Relaxed structures: NbNi3

Films of NbNi3 with (100) faces were cut to different thicknesses. Each has the bulk's composition, and bare surfaces. The in-plane lattice was held at the bulk's, and all atoms relaxed.

NbNi3 (Pmmn), relaxed in PBE (VASP):
{"group": "Pmmn", "origin": 2, "cell": {"a": 4.253, "b": 5.112, "c": 4.551}, "sites": [["Nb", "2b", 0.25, 0.75, 0.3487], ["Ni", "2a", 0.25, 0.25, 0.3184], ["Ni", "4e", 0.25, 0.5007, 0.8406]]}

The (100) surface of NbNi3 (Pmmn), 4.3 Å film, relaxed in PBE (VASP):
8
Lattice="5.1123 0 0 0 4.5515 0 0 0 15.1264" pbc="T T F"
Ni 2.556 1.532 6.49
Ni 1.333 3.798 6.534
Ni 3.779 3.798 6.534
Nb 0 1.609 6.621
Nb 2.556 2.942 8.506
Ni 1.223 0.753 8.593
Ni 3.889 0.753 8.593
Ni 0 3.019 8.637

The (100) surface of NbNi3 (Pmmn), 6.4 Å film, relaxed in PBE (VASP):
12
Lattice="5.1123 0 0 0 4.5515 0 0 0 17.2529" pbc="T T F"
Ni 2.556 1.513 6.514
Nb 0 1.564 6.587
Ni 1.331 3.795 6.555
Ni 3.782 3.795 6.555
Ni 1.269 0.759 8.626
Ni 3.843 0.759 8.626
Nb 2.556 2.97 8.626
Ni 0 3.072 8.626
Ni 2.556 1.513 10.738
Nb 0 1.564 10.666
Ni 1.331 3.795 10.698
Ni 3.782 3.795 10.698

The (100) surface of NbNi3 (Pmmn), 8.5 Å film, relaxed in PBE (VASP):
16
Lattice="5.1123 0 0 0 4.5515 0 0 0 19.3793" pbc="T T F"
Ni 2.556 1.51 6.514
Ni 1.329 3.8 6.543
Ni 3.783 3.8 6.543
Nb 0 1.586 6.587
Ni 1.272 0.738 8.631
Ni 3.84 0.738 8.631
Nb 2.556 2.964 8.61
Ni 0 3.076 8.614
Ni 1.284 3.813 10.748
Ni 3.828 3.813 10.748
Ni 2.556 1.476 10.765
Nb 0 1.587 10.77
Ni 1.227 0.751 12.836
Ni 3.886 0.751 12.836
Nb 2.556 2.966 12.793
Ni 0 3.041 12.866
